GdNi3Si2 (Imma)

The starting structure is that of ErRh3Si2 (Imma), with Er replaced by Gd, and Rh replaced by Ni.

Method
VASP relaxed the atoms and the lattice in PBE+U, with PBE PAW potentials (Si, Ni_pv, Gd), a 520 eV cutoff, Gaussian smearing of 0.1 eV, U = 6 eV on Gd f and 6×6×6 k-points along the computed cell's own vectors. The spins are collinear and spin–orbit coupling is left out, so no moment has an orbital part. An atom's moment is the part within a sphere round it, so the atoms' moments needn't add up to the cell's. In a test, a search of spin orders like the one below ended with antiparallel spins for three in four known antiferromagnets, and with parallel ones for seven in eight ferromagnets.

Computing times, on virtual CPUs of a shared Intel Xeon server
Method | k-points | Work | Runs | Total CPU time
PBE+U (VASP) | 6×6×6 | 1 cell of 12 atoms, relaxed | 7 | 6.7 h
A total includes any relaxation, mostly from another method's geometry, and further runs for band edges, spin states, other properties or references, whose cells and meshes can differ.

The PBE+U formation energy is against the pure elements, each relaxed by the same method, and has no fitted corrections. In a test on known compounds, such values lay typically 0.05 eV per atom from measured enthalpies, and over 0.18 in one case of ten. It doesn't show whether the crystal is stable against other compounds.

Results
Property | Method and value
Net spin moment of the 12-atom cell | PBE+U gives 14.68 μB
Formation energy | PBE+U gives −0.681 eV/atom
Volume | PBE+U gives 14.19 Å³ per atom

In PBE+U the state given has parallel spins, and no gap or one of under 0.1 eV. Its spins started with sizes of 1.5 μB on Ni and 7 μB on Gd. The crystal was first relaxed from a start with the spin of Gd opposed to those of the 3d metals, and two other patterns of signs were then tried at that geometry. The first state is the one given. The nearest other had antiparallel spins that cancel, and lay 19 meV per atom of Gd above it. An order that wasn't tried may lie lower. The relaxation kept the symmetry of the atoms and their starting spins. Any distortions of under 0.02 Å were then averaged out.

Structure
The crystal is orthorhombic (Imma). Its 12-atom cell in POSCAR format:
GdNi3Si2
1.0
-3.3822 4.6682 2.696
3.3822 -4.6682 2.696
3.3822 4.6682 -2.696
Si Ni Gd
4 6 2
Direct
0.3881 0.8075 0.5807
0.7268 0.8075 0.9193
0.6119 0.1925 0.4193
0.2732 0.1925 0.0807
0.5 0.7101 0.2101
0.5 0.2899 0.7899
0.5 0.5 0.5
0.5 0 0
0 0.7101 0.7101
0 0.2899 0.2899
0.0318 0.2818 0.75
0.9682 0.7182 0.25

Spin moments in μB, in the same order of atoms:
PBE+U: 0.00 0.00 0.00 0.00 0.01 0.01 0.02 0.02 0.01 0.01 6.95 6.95